MoAg4 (I4/mmm)

MoAg4 was built from MoPt4 (I4/mmm) by replacing Pt by Ag.

Method
Structure relaxed by r2SCAN in our DFT code. Relaxed separately: the hybrid HSE06 (our DFT code), PBEsol (VASP) and the machine-learned potential PET-MAD-S 1.6.

Computing times, on virtual CPUs of a shared AMD EPYC server
Method | k-points | One run
r2SCAN (our DFT code) | 13×13×13 | 88 s on 1 CPU
r2SCAN (VASP) | 13×13×13 | not given
PBEsol (VASP) | 13×13×13 | not given
r2SCAN+SOC (our DFT code) | 13×13×13 | 2.6 min on 2 CPUs
TM (VASP) | 13×13×13 | not given
HSE06 (our DFT code) | 11×11×11 | 31 s on 16 CPUs
PET-MAD-S 1.6 | n/a | under 1 s on 1 CPU
PBEsol+DMFT (w2dynamics) | 12×12×12 | not given
One run is the wall time to compute the 5-atom cell from scratch, at fixed geometry with those k-points, plus any analysis of its bands, orbitals and charges, which differs between methods. DMFT's k-points and times are for primitive cells, which can have fewer atoms, and one run covers its bands and all the iterations of its loop.

A machine-learned potential finds that this structure, once disturbed, distorts and gains at least 14 meV per atom. HSE06 tends to make a metal's bands too wide and its moments too large, so a GGA is often nearer to measurement. The density of states is a broadened average over interpolated bands, and can be 20% or more from the value at the Fermi level itself.

Structure
data_MoAg4
_symmetry_space_group_name_H-M 'I4/mmm'
_symmetry_Int_Tables_number 139
_cell_length_a 2.764
_cell_length_b 2.764
_cell_length_c 21.865
_cell_angle_alpha 90
_cell_angle_beta 90
_cell_angle_gamma 90
loop_
_atom_site_label
_atom_site_fract_x
_atom_site_fract_y
_atom_site_fract_z
Mo1 0 0 0
Ag1 0 0 0.1997
Ag2 0 0 0.4003

Properties
Property | Method and value
Formation energy (eV/atom) | r2SCAN gives 0.262, HSE06 gives 0.317, PBEsol gives 0.226, PET-MAD-S 1.6 gives 0.287
Volume per atom (Å³) | r2SCAN gives 16.70, HSE06 gives 16.84, PBEsol gives 16.18, PET-MAD-S 1.6 gives 16.78
Density of states at E_F (states/eV per atom) | r2SCAN gives 0.39, HSE06 gives 0.36, PBEsol gives 0.43

It has no band gap in r2SCAN. It has none in HSE06 either. Dynamical mean-field theory (PBEsol+DMFT in w2dynamics; U = 3.2 eV and J = 0.53 eV on Mo d) describes the paramagnet at 600 K. Such results depend on U and J. The paramagnet is a Fermi liquid. It has a mass enhancement of 1.1 and no large unscreened d moment.

Stability
At 0 K, PET-MAD-S 1.6 finds almost no stiffness against one strain. In r2SCAN it is unstable against its elements.